Relaxed structures: TaNb5N6

In TaNb5N6, one Nb atom in 15 (site 1 of 5) was replaced by Mo, Sn or Bi. All runs used one cell of 36 atoms, in which the atoms and the lattice relaxed.

TaNb5N6 (Cm), relaxed in r2SCAN:
{"group": "Cm", "cell": {"a": 12.301, "b": 2.966, "c": 7.591, "beta": 112.72}, "sites": [["N", "2a", 0.0002, 0, 0.0001], ["N", "2a", 0.0012, 0.5, 0.5019], ["N", "2a", 0.1661, 0, 0.8308], ["N", "2a", 0.1677, 0.5, 0.3353], ["N", "2a", 0.3314, 0, 0.6652], ["N", "2a", 0.3333, 0.5, 0.1666], ["Nb", "2a", 0.028, 0, 0.3057], ["Nb", "2a", 0.1388, 0.5, 0.0279], ["Nb", "2a", 0.3062, 0, 0.3607], ["Nb", "2a", 0.3615, 0, 0.9729], ["Nb", "2a", 0.4717, 0.5, 0.6949], ["Ta", "2a", 0.1938, 0.5, 0.6379]]}

TaNb5N6 (Cm), relaxed in PBEsol:
{"group": "Cm", "cell": {"a": 12.161, "b": 2.957, "c": 7.526, "beta": 112.22}, "sites": [["N", "2a", 0.0002, 0, 0.0002], ["N", "2a", 0.001, 0.5, 0.5016], ["N", "2a", 0.1662, 0, 0.8313], ["N", "2a", 0.1676, 0.5, 0.3349], ["N", "2a", 0.3317, 0, 0.6654], ["N", "2a", 0.3333, 0.5, 0.1665], ["Nb", "2a", 0.0279, 0, 0.3055], ["Nb", "2a", 0.1388, 0.5, 0.0279], ["Nb", "2a", 0.3062, 0, 0.3606], ["Nb", "2a", 0.3615, 0, 0.973], ["Nb", "2a", 0.4717, 0.5, 0.6949], ["Ta", "2a", 0.1939, 0.5, 0.6381]]}

Mo substituting for Nb (site 1 of 5) in TaNb5N6 (Cm), 1 in 15, relaxed in r2SCAN:
36
Lattice="-6.1527 -4.4402 0.0101 6.1527 -4.4402 -0.0101 -2.9384 0 6.9958" pbc="T T T"
Nb 1.624 -7.402 0.186
Nb 1.624 -4.438 0.186
Nb 1.626 -1.48 0.189
N -2.539 -5.92 1.179
N 3.619 -4.458 1.163
N -2.534 -2.942 1.173
Nb -0.548 -5.92 2.134
Nb -6.705 -4.442 2.135
Nb -0.552 -2.959 2.124
N -5.065 -5.92 2.348
N 1.088 -4.436 2.342
N -5.064 -2.964 2.352
Ta 2.703 -5.92 2.527
Ta -3.449 -4.44 2.536
Ta 2.704 -2.96 2.526
N -1.472 -7.406 3.484
N -1.472 -4.435 3.484
N -1.479 -1.48 3.481
Nb -5.647 -5.92 4.479
Nb 0.509 -4.448 4.475
Nb -5.644 -2.952 4.485
N 2.135 -2.962 4.645
N 2.129 -5.92 4.664
N -4.018 -4.438 4.655
Nb 3.767 -4.438 4.847
Nb -2.382 -5.92 4.858
Nb -2.385 -2.962 4.857
N -0.375 -5.92 5.84
N -6.549 -4.438 5.838
N -0.396 -2.963 5.828
Nb -4.563 -7.41 6.807
Nb -4.563 -4.431 6.807
Mo -4.565 -1.48 6.804
N -2.945 -5.92 6.992
N -2.958 -2.945 6.993
N -2.958 -0.016 6.993

Mo substituting for Nb (site 1 of 5) in TaNb5N6 (Cm), 1 in 15, relaxed in PBEsol:
36
Lattice="-6.0815 -4.4253 -0.0141 6.0815 -4.4253 0.0141 -2.8769 0 6.9503" pbc="T T T"
Nb 1.605 -7.378 0.191
Nb 1.605 -4.423 0.191
Nb 1.608 -1.475 0.195
N -2.505 -5.9 1.161
N 3.581 -4.445 1.167
N -2.501 -2.93 1.153
Nb -0.533 -5.9 2.121
Nb -6.619 -4.428 2.098
Nb -0.537 -2.948 2.112
N -4.999 -5.9 2.316
N 1.083 -4.421 2.333
N -4.998 -2.954 2.319
Ta 2.681 -5.9 2.526
Ta -3.398 -4.425 2.509
Ta 2.683 -2.95 2.523
N -1.44 -7.38 3.464
N -1.44 -4.42 3.464
N -1.447 -1.475 3.462
Nb -5.564 -5.9 4.435
Nb -5.562 -2.943 4.442
Nb 0.52 -4.432 4.456
N -3.953 -4.424 4.619
N 2.129 -2.951 4.633
N 2.126 -5.9 4.655
Nb -2.335 -5.9 4.826
Nb 3.744 -4.423 4.839
Nb -2.338 -2.953 4.825
N -0.348 -5.9 5.814
N -6.452 -4.424 5.785
N -0.37 -2.952 5.799
Nb -4.484 -7.385 6.755
Nb -4.484 -4.416 6.755
Mo -4.485 -1.475 6.752
N -2.882 -5.9 6.946
N -2.896 -2.932 6.945
N -2.896 -0.018 6.945

Sn substituting for Nb (site 1 of 5) in TaNb5N6 (Cm), 1 in 15, relaxed in r2SCAN:
36
Lattice="-6.1959 -4.4639 0.014 6.1959 -4.4639 -0.014 -2.9634 0 7.0422" pbc="T T T"
N -0.014 -5.952 0.012
Nb 1.661 -7.432 0.181
Nb 1.661 -4.472 0.181
Nb 1.652 -1.488 0.186
N -2.558 -5.952 1.207
N 3.577 -4.37 1.273
N -2.619 -3.07 1.287
Nb -0.556 -2.975 2.147
Nb -0.562 -5.952 2.152
Nb -6.752 -4.465 2.161
N 1.075 -1.488 2.349
N 1.083 -4.468 2.357
N -5.113 -2.972 2.371
Ta 2.738 -5.952 2.522
Ta -3.502 -4.477 2.577
Ta 2.694 -2.963 2.563
N -1.493 -7.433 3.505
N -1.493 -4.471 3.505
N -1.479 -1.488 3.498
Nb -5.688 -5.952 4.511
N 2.208 -5.952 4.546
Nb 0.506 -4.465 4.497
Nb -5.69 -2.975 4.511
N -4.062 -4.452 4.699
N 2.133 -2.988 4.685
Nb -2.444 -5.952 4.892
Nb 3.805 -4.46 4.868
Nb -2.391 -2.98 4.883
N -0.539 -5.952 5.797
N -6.585 -4.461 5.873
N -0.389 -2.979 5.859
Sn -4.584 -1.488 6.835
Nb -4.603 -7.442 6.851
Nb -4.603 -4.462 6.851
N -2.847 -3.054 7.038
N -9.043 -4.386 7.052

Sn substituting for Nb (site 1 of 5) in TaNb5N6 (Cm), 1 in 15, relaxed in PBEsol:
36
Lattice="-6.1263 -4.4529 -0.0106 6.1263 -4.4529 0.0106 -2.9022 0 6.9996" pbc="T T T"
N 0.12 -8.812 0.004
N -0.005 -5.937 0.013
N 0.12 -3.063 0.004
Nb 1.655 -7.411 0.182
Nb 1.655 -4.464 0.182
Nb 1.631 -1.484 0.193
N -2.527 -5.937 1.191
N 3.55 -4.34 1.285
N -2.576 -3.081 1.275
Nb -0.548 -5.937 2.141
Nb -6.666 -4.451 2.129
Nb -0.54 -2.971 2.14
N 1.081 -4.461 2.345
N -5.045 -2.961 2.334
N 1.066 -1.484 2.339
Ta 2.726 -5.937 2.512
Ta -3.458 -4.47 2.556
Ta 2.668 -2.951 2.566
N -1.465 -7.413 3.487
N -1.465 -4.462 3.487
N -1.449 -1.484 3.483
Nb -5.608 -5.937 4.47
N 2.195 -5.937 4.52
Nb 0.515 -4.451 4.476
Nb -5.611 -2.97 4.465
N -3.998 -4.438 4.667
N 2.128 -2.983 4.678
Nb -2.405 -5.937 4.86
Nb 3.779 -4.449 4.865
Nb -2.348 -2.973 4.854
N -0.517 -5.937 5.749
N -6.493 -4.452 5.823
N -0.366 -2.969 5.834
Nb -4.524 -7.418 6.803
Nb -4.524 -4.456 6.803
Sn -4.508 -1.484 6.788

Bi substituting for Nb (site 1 of 5) in TaNb5N6 (Cm), 1 in 15, relaxed in r2SCAN:
36
Lattice="-6.2014 -4.486 0.0027 6.2014 -4.486 -0.0027 -2.9531 0 7.0668" pbc="T T T"
N 0.13 -8.843 0.022
N -0.003 -5.981 0.013
N 0.13 -3.12 0.022
Nb 1.679 -7.473 0.176
Nb 1.679 -4.49 0.176
Nb 1.648 -1.495 0.2
N -2.561 -5.981 1.21
N 3.6 -4.346 1.306
N -2.602 -3.13 1.309
Nb -0.557 -5.981 2.159
Nb -6.745 -4.468 2.178
Nb -0.544 -3.009 2.175
N 1.096 -4.493 2.362
N -5.105 -2.983 2.364
N 1.076 -1.495 2.366
Ta 2.762 -5.981 2.535
Ta -3.503 -4.507 2.588
Ta 2.698 -2.97 2.585
N -1.492 -7.468 3.519
N -1.491 -4.495 3.519
N -1.479 -1.495 3.517
Nb -5.692 -5.981 4.522
N 2.195 -5.981 4.518
Nb 0.503 -4.476 4.492
Nb -5.699 -3.001 4.494
N -4.063 -4.477 4.712
N 2.138 -3 4.709
Nb -2.446 -5.981 4.902
Nb 3.807 -4.476 4.898
Nb -2.394 -3 4.901
N -0.546 -5.981 5.77
N -6.588 -4.487 5.888
N -0.387 -2.99 5.885
Nb -4.593 -7.448 6.876
Nb -4.593 -4.515 6.876
Bi -4.584 -1.495 6.858

Bi substituting for Nb (site 1 of 5) in TaNb5N6 (Cm), 1 in 15, relaxed in PBEsol:
36
Lattice="-6.1298 -4.4723 -0.0213 6.1298 -4.4723 0.0213 -2.8917 0 7.0203" pbc="T T T"
N 0.129 -8.811 0.025
N 0.006 -5.963 0.015
N 0.129 -3.115 0.025
Nb 1.668 -7.445 0.18
Nb 1.668 -4.481 0.18
Nb 1.628 -1.491 0.204
N -2.53 -5.963 1.196
N 3.57 -4.326 1.311
N -2.56 -3.128 1.29
Nb -0.543 -5.963 2.147
Nb -6.657 -4.454 2.145
Nb -0.527 -2.999 2.167
N 1.094 -7.442 2.348
N 1.094 -4.485 2.348
N 1.069 -1.491 2.354
Ta 2.745 -5.963 2.523
Ta -3.458 -4.497 2.565
Ta 2.672 -2.957 2.586
N -1.466 -7.442 3.499
N -1.466 -4.484 3.499
N -1.449 -1.491 3.499
Nb -5.617 -2.996 4.449
Nb -5.611 -5.963 4.479
N 2.183 -5.963 4.501
Nb 0.513 -4.458 4.47
N -3.997 -4.461 4.677
N 2.133 -2.992 4.698
Nb -2.405 -5.963 4.868
Nb 3.782 -4.463 4.891
Nb -2.348 -2.991 4.869
N -0.517 -5.963 5.731
N -6.493 -4.474 5.835
N -0.363 -2.979 5.856
Nb -4.514 -7.422 6.822
Nb -4.514 -4.504 6.822
Bi -4.503 -1.491 6.806
